Relaxed structures: Pt2SSe3

Sheets with different numbers of (100) layers were taken from layered Pt2SSe3, stacked as in the bulk. Indices refer to the conventional cell of the ordered crystal (Cm). On the hexagonal axes of the simpler crystal in which S and Se aren't told apart, (100) is of the type {0001}. Each sheet stands free in vacuum, and its atoms and in-plane lattice relaxed.

Pt2SSe3 (Cm), relaxed in r2SCAN+D3(BJ) (VASP):
{"group": "Cm", "cell": {"a": 12.229, "b": 3.683, "c": 6.377, "beta": 121.39}, "sites": [["Pt", "2a", 0.0018, 0, 0.9981], ["Pt", "2a", 0.0023, 0.5, 0.5058], ["S", "2a", 0.1147, 0, 0.7822], ["Se", "2a", 0.1285, 0.5, 0.2942], ["Se", "2a", 0.3733, 0, 0.708], ["Se", "2a", 0.3794, 0.5, 0.2117]]}

Pt2SSe3 (Cm), relaxed in LDA (SIESTA):
{"group": "Cm", "cell": {"a": 11.62, "b": 3.691, "c": 6.395, "beta": 123.15}, "sites": [["Pt", "2a", 0.0029, 0, 0.9972], ["Pt", "2a", 0.0037, 0.5, 0.509], ["S", "2a", 0.1218, 0, 0.7888], ["Se", "2a", 0.1388, 0.5, 0.3039], ["Se", "2a", 0.3629, 0, 0.6989], ["Se", "2a", 0.3699, 0.5, 0.2021]]}

A sheet of Pt2SSe3 (Cm), 1 layer, relaxed in r2SCAN+D3(BJ) (VASP):
6
Lattice="3.6446 0 0 0 6.3128 0 0 0 15.6643" pbc="T T F"
Se 0 2.1 6.541
Se 1.822 5.264 6.474
Pt 0 6.29 7.842
Pt 1.822 3.178 7.851
S 0 4.216 9.046
Se 1.822 1.046 9.198

A sheet of Pt2SSe3 (Cm), 1 layer, relaxed in rev-vdW-DF2 (Quantum ESPRESSO):
6
Lattice="3.6667 0 0 0 6.3519 0 0 0 15.6643" pbc="T T F"
Se 0 2.113 6.539
Se 1.833 5.297 6.469
Pt 0 6.329 7.843
Pt 1.833 3.198 7.852
S 0 4.242 9.047
Se 1.833 1.052 9.202

A sheet of Pt2SSe3 (Cm), 1 layer, relaxed in LDA (SIESTA):
6
Lattice="3.6237 0 0 0 6.2795 0 0 0 15.6643" pbc="T T F"
Se 0 2.089 6.52
Se 1.812 5.235 6.452
Pt 0 6.25 7.849
Pt 1.812 3.168 7.864
S 0 4.196 9.039
Se 1.812 1.039 9.227

A sheet of Pt2SSe3 (Cm), 2 layers, relaxed in r2SCAN+D3(BJ) (VASP):
12
Lattice="3.6591 0 0 0 6.3378 0 0 0 20.6384" pbc="T T F"
Se 1.83 5.28 6.278
Se 0 2.107 6.353
Pt 0 6.31 7.647
Pt 1.83 3.189 7.661
S 0 4.232 8.838
Se 1.83 1.044 8.98
Se 0 2.129 11.666
Se 1.83 5.28 11.723
Pt 0 0.028 13.013
Pt 1.83 3.155 13.013
S 1.83 1.067 14.21
Se 0 4.23 14.364

A sheet of Pt2SSe3 (Cm), 2 layers, relaxed in rev-vdW-DF2 (Quantum ESPRESSO):
12
Lattice="3.6907 0 0 0 6.3917 0 0 0 20.6384" pbc="T T F"
Se 0 2.126 6.443
Se 1.845 5.327 6.362
Pt 0 6.363 7.736
Pt 1.845 3.219 7.751
S 0 4.27 8.927
Se 1.845 1.054 9.069
Se 0 2.145 11.577
Se 1.845 5.324 11.636
Pt 0 0.027 12.925
Pt 1.845 3.18 12.924
S 1.845 1.075 14.121
Se 0 4.264 14.278

A sheet of Pt2SSe3 (Cm), 2 layers, relaxed in LDA (SIESTA):
12
Lattice="3.653 0 0 0 6.3309 0 0 0 20.6384" pbc="T T F"
Se 0 2.103 6.546
Se 1.827 5.27 6.461
Pt 1.827 3.194 7.881
Pt 0 6.29 7.857
S 0 4.228 9.032
Se 1.827 1.038 9.194
Se 0 2.135 11.456
Se 1.827 5.27 11.508
Pt 0 0.037 12.815
Pt 1.827 3.147 12.819
S 1.827 1.066 13.994
Se 0 4.231 14.187
